Computed properties of SnGe2SiSe7S (P1)

SnGe2SiSe7S was built from SnGe2SiSe8 (P2; itself made from GeSe2 by substitution) by replacing 12.5% of the Se by S in an ordered pattern.

How was it computed?
The geometry is from HSE06 (our DFT code, 420 eV cutoff). Values from r2SCAN (our DFT code) and the machine-learned potential PET-OMat-S follow a separate relaxation.

Computing times, on virtual CPUs of a shared AMD EPYC server
Method | k-points | One run
HSE06 (our DFT code) | 3×2×3 | 1.7 min on 2 CPUs
r2SCAN (our DFT code) | 4×3×4 | 2.4 min on 1 CPU
LAK (VASP) | 4×3×4 | not given
revPBE0 (our DFT code) | 3×2×3 | 2.3 min on 2 CPUs
PET-OMat-S | n/a | under 1 s on 1 CPU
One run is the wall time to compute the 12-atom cell from scratch, at fixed geometry with those k-points, plus any analysis of its bands, orbitals and charges, which differs between methods. Semilocal runs correct the energies, forces and stresses of HSE06 (our DFT code) and revPBE0 (our DFT code) for a coarse k-mesh, and a single run's time leaves them out.

The formation energy's elemental references include the S8 molecule. The HSE06 k-mesh is coarse, which can put its gap about 0.05 eV off.

Where are the atoms?
The crystal is triclinic (P1). Its primitive cell in extended XYZ format, in Å:
12
Lattice="6.0258 0.0022 0.0049 0.0035 9.586 -0.0562 0.0048 -0.0344 5.9948" pbc="T T T"
Si 3.007 7.205 5.908
Ge 6.022 9.493 5.934
Ge 6.013 2.306 3.009
S 1.718 6.131 4.603
Se 4.611 3.516 4.469
Se 4.466 8.334 4.557
Se 1.39 1.091 4.477
Se 4.617 1.113 1.513
Se 1.57 8.367 1.288
Se 1.381 3.55 1.565
Se 4.42 6.133 1.306
Sn 3.024 4.846 3.002

What does the calculation predict?
Method | Band gap (eV) | Formation energy (eV/atom) | Volume per atom (Å³) | Bulk modulus (GPa)
HSE06 | 2.75 | −0.390 | 28.86 | 18
r2SCAN | 2.08 | −0.401 | 28.39 | 19
PET-OMat-S | n/a | −0.329 | 30.11 | 14

In HSE06 the gap is direct. revPBE0 typically makes a semiconductor's gap 0.6 eV too wide. The hybrid revPBE0 in our DFT code disagrees on the band gap, giving 3.56 eV. MS1 in the program VASP has no result, as its relaxation didn't settle in 14 steps.

What is known of its stability?
At 0 K, PBEsol in our DFT code finds no imaginary vibration at the zone centre.